Crystal record: TaNbN (Cm)

The starting structure is that of Ta2N (P-31m), with half of the Ta replaced by Nb in one ordered arrangement.

Method
We optimised the atoms and lattice with plane-wave PBEsol in Quantum ESPRESSO, keeping the symmetry. For comparison we relaxed it with the machine-learned potential PET-OMAD-S.

Computing times, on virtual CPUs of a shared server
Method | k-points | One run
PBEsol (Quantum ESPRESSO) | 7×7×6 | 2.5 min on 8 CPUs
LAK (VASP) | 7×7×6 | not given
PET-OMAD-S | n/a | under 1 s on 1 CPU
One run is the wall time to compute the 9-atom cell from scratch, at fixed geometry with those k-points, plus any analysis of its bands, orbitals and charges, which differs between methods.

The density of states is a broadened average over interpolated bands, and can be 20% or more from the value at the Fermi level itself.

Structure
The crystal is monoclinic (Cm). Its primitive cell in POSCAR format:
TaNbN
1.0
2.63 -4.556 0
2.63 4.556 0
0.0005 0 4.9302
N Nb Ta
3 3 3
Direct
0.3329 0.6662 0.4995
0.6662 0.3329 0.4995
0.0033 0.0033 0.0002
0.6666 0.6666 0.2464
0.9992 0.6661 0.7531
0.6661 0.9992 0.7531
0.9992 0.3331 0.2489
0.3331 0.9992 0.2489
0.3335 0.3335 0.7503

Properties
Method | Formation energy (eV/atom) | Volume per atom (Å³) | Bulk modulus (GPa) | Density of states at E_F (states/eV per atom)
PBEsol | −1.092 | 13.13 | n/a | 0.37
PET-OMAD-S | −1.083 | 13.15 | 248 | n/a

It has no band gap in PBEsol, and the states at the Fermi level are mainly Nb d and Ta d.

Stability
At 0 K, PET-OMAD-S finds no imaginary vibration in a supercell of 72 atoms.